Crystal record: NiIrSn8 (C222)

NiIrSn8 was built from PdSn4 (Ccce) by replacing 50% of the Pd by Ni in an ordered pattern, then replacing Pd by Ir.

Method
VASP relaxed the cell in r2SCAN, with PBE PAW potentials (Ni, Sn_d, Ir), a 450 eV cutoff, Gaussian smearing of 0.1 eV. A copy was also relaxed with PBEsol (VASP) and the machine-learned potential SevenNet-0.

Computing times, on virtual CPUs of a shared Intel Xeon server
Method | k-points | One run
r2SCAN (VASP) | 6×6×5 | not given
r2SCAN (GPAW) | 6×6×5 | 5.4 min on 8 CPUs
PBEsol (VASP) | 6×6×5 | not given
MGGAC (VASP) | 6×6×5 | not given
LAK (VASP) | 6×6×5 | not given
SevenNet-0 | n/a | under 1 s on 1 CPU
PBEsol+DMFT (w2dynamics) | 6×6×6 | not given
One run is the wall time to compute the 10-atom cell from scratch, at fixed geometry with those k-points, plus any analysis of its bands, orbitals and charges, which differs between methods. DMFT's k-points and times are for primitive cells, which can have fewer atoms, and one run covers its bands and all the iterations of its loop.

In a related crystal, the density of states at E_F still moved on a denser k-mesh. The properties listed below are for a state with no moment on Ni. The density of states is a broadened average over interpolated bands, and can be 20% or more from the value at the Fermi level itself. The k-mesh alone can make changes of about 3% in the density of states, so its trend here is hardly resolved.

Structure
The crystal is orthorhombic (C222). Its primitive cell in extended XYZ format, in Å:
10
Lattice="3.1666 -5.7628 0 3.1666 5.7628 0 0 0 6.2814" pbc="T T T"
Ni 0 0 3.141
Ir 3.167 0 0
Sn 1.106 -1.449 5.157
Sn 2.025 1.448 4.221
Sn 5.227 1.449 5.157
Sn 4.308 -1.448 4.221
Sn 1.106 1.449 1.125
Sn 2.025 -1.448 2.06
Sn 5.227 -1.449 1.125
Sn 4.308 1.448 2.06

Stability
At 0 K, SevenNet-0 finds no imaginary vibration in a supercell of 80 atoms.

Properties
Property | r2SCAN | PBEsol | SevenNet-0
Formation energy (eV/atom) | −0.078 | −0.205 | −0.188
Volume per atom (Å³) | 22.93 | 22.41 | 23.62
Bulk modulus (GPa) | n/a | n/a | 61
Density of states at E_F (states/eV per atom) | 0.34 | 0.37 | n/a

It has no band gap in r2SCAN. Dynamical mean-field theory (PBEsol+DMFT in w2dynamics; U = 8.5 eV and J = 0.93 eV on Ni d) describes the paramagnet at 600 K. Such results depend on U and J. The paramagnet is a Fermi liquid. It has a mass enhancement of 1.0 and no large unscreened d moment.